Relaxed structures: Hf2Ta2V3C7

The amount of Zr in Hf2Ta2V3C7 was varied, by putting it in place of one Hf atom in cells of 42 and 28 atoms. In each cell the atoms and the lattice relaxed.

Zr substituting for Hf in Hf2Ta2V3C7 (R-3m), 16.7% Zr, relaxed in r2SCAN:
42
Lattice="-0.0001 -5.3999 0.0005 -4.6764 -2.7 -0.0005 1.5562 -0.8985 -17.6068" pbc="T T T"
V -1.561 -6.299 -17.604
C -3.12 -7.199 -16.465
C -1.561 -4.499 -16.465
C -0.002 -1.799 -16.465
V -3.121 -5.398 -15.296
V -0.001 -5.398 -15.295
V -1.561 -2.7 -15.296
C -3.119 -3.599 -14.15
C -1.561 -6.299 -14.15
C -0.001 -3.599 -14.15
Ta -3.119 -7.2 -12.87
Ta -1.56 -4.499 -12.87
Ta -0.002 -1.799 -12.87
C -3.119 -5.399 -11.585
C -0.001 -5.399 -11.584
C -1.56 -2.699 -11.585
Hf -1.562 -6.298 -10.169
Hf -3.119 -3.601 -10.169
Hf 0 -3.598 -10.169
C -3.119 -7.209 -8.816
C -1.552 -4.494 -8.816
C -0.01 -1.794 -8.816
Zr -3.119 -5.399 -7.443
Hf -0.001 -5.399 -7.445
Hf -1.56 -2.699 -7.446
C -1.55 -6.305 -6.016
C -3.119 -3.588 -6.017
C -0.011 -3.605 -6.016
Ta -3.119 -7.198 -4.736
Ta -1.561 -4.5 -4.736
Ta 0 -1.8 -4.736
C -3.119 -5.399 -3.453
C -0.001 -5.399 -3.454
C -1.56 -2.699 -3.454
V -1.561 -6.299 -2.306
V -3.119 -3.6 -2.306
V 0 -3.599 -2.305
C -3.118 -7.2 -1.138
C -1.559 -4.5 -1.138
C 0 -1.8 -1.138
V -1.558 -2.7 -0.001
V 0 0 -0.001

Zr substituting for Hf in Hf2Ta2V3C7 (R-3m), 16.7% Zr, relaxed in PBEsol:
42
Lattice="-0.0002 -5.3664 0.0005 -4.6473 -2.6833 -0.0005 1.546 -0.8926 -17.4831" pbc="T T T"
C -3.101 -7.154 -16.354
C -1.552 -4.471 -16.354
C -0.003 -1.787 -16.354
V -3.1 -5.365 -15.201
V -0.002 -5.365 -15.2
V -1.551 -2.683 -15.201
C -1.551 -6.26 -14.069
C -3.1 -3.577 -14.07
C -0.002 -3.577 -14.069
Ta -3.1 -7.155 -12.788
Ta -1.551 -4.471 -12.788
Ta -0.002 -1.788 -12.788
C -3.1 -5.366 -11.509
C -0.002 -5.365 -11.507
C -1.551 -2.682 -11.508
Hf -1.552 -6.259 -10.102
Hf -3.1 -3.578 -10.103
Hf 0 -3.576 -10.102
C -3.1 -7.163 -8.753
C -1.543 -4.467 -8.753
C -0.009 -1.784 -8.753
Zr -3.1 -5.366 -7.386
Hf -0.002 -5.365 -7.387
Hf -1.551 -2.682 -7.388
C -1.542 -6.265 -5.97
C -3.1 -3.567 -5.97
C -0.01 -3.582 -5.97
Ta -3.1 -7.153 -4.694
Ta -1.552 -4.472 -4.694
Ta 0 -1.789 -4.694
C -3.1 -5.366 -3.41
C -0.002 -5.366 -3.411
C -1.551 -2.682 -3.411
V -1.551 -6.26 -2.278
V -3.1 -3.577 -2.278
V -0.002 -3.577 -2.278
C -3.099 -7.155 -1.126
C -1.55 -4.472 -1.126
C 0 -1.789 -1.126
V -3.098 -5.367 0.001
V -1.549 -2.683 0
V 0 0 0

Zr substituting for Hf in Hf2Ta2V3C7 (R-3m), 25% Zr, relaxed in r2SCAN:
28
Lattice="-1.5584 2.6993 0 1.5584 2.6993 0 0 -1.7995 -35.2754" pbc="T T T"
C 0 0 -34.15
V 0 1.8 -32.977
C 0 3.599 -31.829
Ta 0 0 -30.548
C 0 1.8 -29.264
Hf 0 3.599 -27.843
C 0 0 -26.5
Zr 0 1.8 -25.096
C 0 3.599 -23.637
Ta 0 0 -22.369
C 0 1.8 -21.079
V 0 3.599 -19.925
C 0 0 -18.759
V 0 1.8 -17.621
C 0 3.599 -16.473
V 0 0 -15.298
C 0 1.8 -14.155
Ta 0 3.599 -12.872
C 0 0 -11.586
Hf 0 1.8 -10.175
C 0 3.599 -8.816
Hf 0 0 -7.457
C 0 1.8 -6.046
Ta 0 3.599 -4.76
C 0 0 -3.477
V 0 1.8 -2.333
C 0 3.599 -1.159
V 0 0 -0.014

Zr substituting for Hf in Hf2Ta2V3C7 (R-3m), 25% Zr, relaxed in PBEsol:
28
Lattice="-1.5485 2.6821 0 1.5485 2.6821 0 0 -1.7881 -35.0325" pbc="T T T"
C 0 0 -33.918
V 0 1.788 -32.757
C 0 3.576 -31.628
Ta 0 0 -30.345
C 0 1.788 -29.064
Hf 0 3.576 -27.655
C 0 0 -26.313
Zr 0 1.788 -24.917
C 0 3.576 -23.474
Ta 0 0 -22.206
C 0 1.788 -20.917
V 0 3.576 -19.783
C 0 0 -18.627
V 0 1.788 -17.5
C 0 3.576 -16.366
V 0 0 -15.205
C 0 1.788 -14.078
Ta 0 3.576 -12.795
C 0 0 -11.512
Hf 0 1.788 -10.111
C 0 3.576 -8.756
Hf 0 0 -7.4
C 0 1.788 -5.999
Ta 0 3.576 -4.717
C 0 0 -3.433
V 0 1.788 -2.306
C 0 3.576 -1.144
V 0 0 -0.014
